Relaxed structures: Ga3AlAs4

In Ga3AlAs4, a fraction x of the Ga atoms was replaced by In. Every composition used one cell of 16 atoms with 6 of these sites, and the atoms and the lattice relaxed.

Ga3AlAs4 (Pm), relaxed in PBEsol (VASP):
{"group": "Pm", "cell": {"a": 6.913, "b": 3.999, "c": 13.157, "beta": 90.0}, "sites": [["Al", "1a", 0.3326, 0, 0.2498], ["Al", "1a", 0.6668, 0, 0.4996], ["As", "1a", 0.3324, 0, 0.4371], ["As", "1a", 0.3331, 0, 0.937], ["As", "1a", 0.667, 0, 0.1871], ["As", "1a", 0.6675, 0, 0.687], ["As", "1b", 0.1669, 0.5, 0.6874], ["As", "1b", 0.1671, 0.5, 0.1866], ["As", "1b", 0.8328, 0.5, 0.9373], ["As", "1b", 0.8333, 0.5, 0.4367], ["Ga", "1a", 0.3339, 0, 0.75], ["Ga", "1a", 0.6667, 0, 0.0002], ["Ga", "1b", 0.1661, 0.5, 0.5004], ["Ga", "1b", 0.1663, 0.5, 0.9997], ["Ga", "1b", 0.8334, 0.5, 0.7505], ["Ga", "1b", 0.8341, 0.5, 0.2496]]}

In3AlAs4 (Pm), relaxed in PBEsol (VASP):
{"group": "Pm", "cell": {"a": 7.306, "b": 4.224, "c": 13.883, "beta": 90.02}, "sites": [["Al", "1a", 0.3364, 0, 0.2515], ["Al", "1a", 0.6641, 0, 0.4976], ["As", "1a", 0.3318, 0, 0.9375], ["As", "1a", 0.3484, 0, 0.4301], ["As", "1a", 0.6545, 0, 0.1907], ["As", "1a", 0.6646, 0, 0.6761], ["As", "1b", 0.1674, 0.5, 0.6836], ["As", "1b", 0.1793, 0.5, 0.1973], ["As", "1b", 0.8191, 0.5, 0.4447], ["As", "1b", 0.8347, 0.5, 0.9358], ["In", "1a", 0.3342, 0, 0.7486], ["In", "1a", 0.6662, 0, 0.0015], ["In", "1b", 0.1676, 0.5, 0.0061], ["In", "1b", 0.1696, 0.5, 0.4947], ["In", "1b", 0.8309, 0.5, 0.7454], ["In", "1b", 0.8311, 0.5, 0.2548]]}
